Crystal record: SnGe3I8 (R-3m)

SnGe3I8 was built from GeI2 (P-3m1) by replacing 25% of the Ge by Sn in an ordered pattern.

Method
Structure relaxed by rVV10 in our DFT code. Also run on that structure: GLLB-SC (GPAW).

Computing times, on virtual CPUs of a shared Intel Xeon (Granite Rapids) server
Method | k-points | One run
rVV10 (our DFT code) | 4×4×4 | 3 min on 1 CPU
GLLB-SC (GPAW) | 4×4×4 | not given
One run is the wall time to compute the 12-atom cell from scratch, at fixed geometry with those k-points, plus any analysis of its bands, orbitals and charges, which differs between methods.

Spin-orbit coupling is left out of the properties listed below, though the crystal holds I. The formation energy's elemental references include the I2 molecule. The geometry comes from the rVV10 functional, which tends to make lattice constants too large, by up to about 3%.

Properties
Band gap (eV): rVV10 gives 1.68, GLLB-SC gives 2.85
Formation energy (eV/atom): rVV10 gives −0.755
Volume per atom (Å³): rVV10 gives 38.04
Bulk modulus (GPa): rVV10 gives 19
Harmonic-mean electron mass (m_e): rVV10 gives 0.295, GLLB-SC gives 0.359

In rVV10 the valence edge is mainly I p; the conduction edge is mainly Ge p. Local-orbital LDA in the program CP2K disagrees on the volume per atom, giving 35.15 Å³.

Stability
At 0 K, rVV10 finds no imaginary vibration at the zone centre. Its rVV10 energy of mixing from GeI2 and SnI2 in the R-3m structure is +6 meV/atom.

Structure
The crystal is trigonal (R-3m). Its primitive cell in POSCAR format:
SnGe3I8
1.0
0 -5.0297 6.9449
4.3559 -2.5149 -6.9449
4.3559 2.5149 6.9449
Sn Ge I
1 3 8
Direct
0 0 0
0 0.5 0.5
0.5 0 0.5
0.5 0.5 0
0.248 0.752 0.248
0.2592 0.2612 0.7388
0.7388 0.7408 0.7388
0.7388 0.2612 0.2592
0.2612 0.7388 0.7408
0.2612 0.2592 0.2612
0.7408 0.7388 0.2612
0.752 0.248 0.752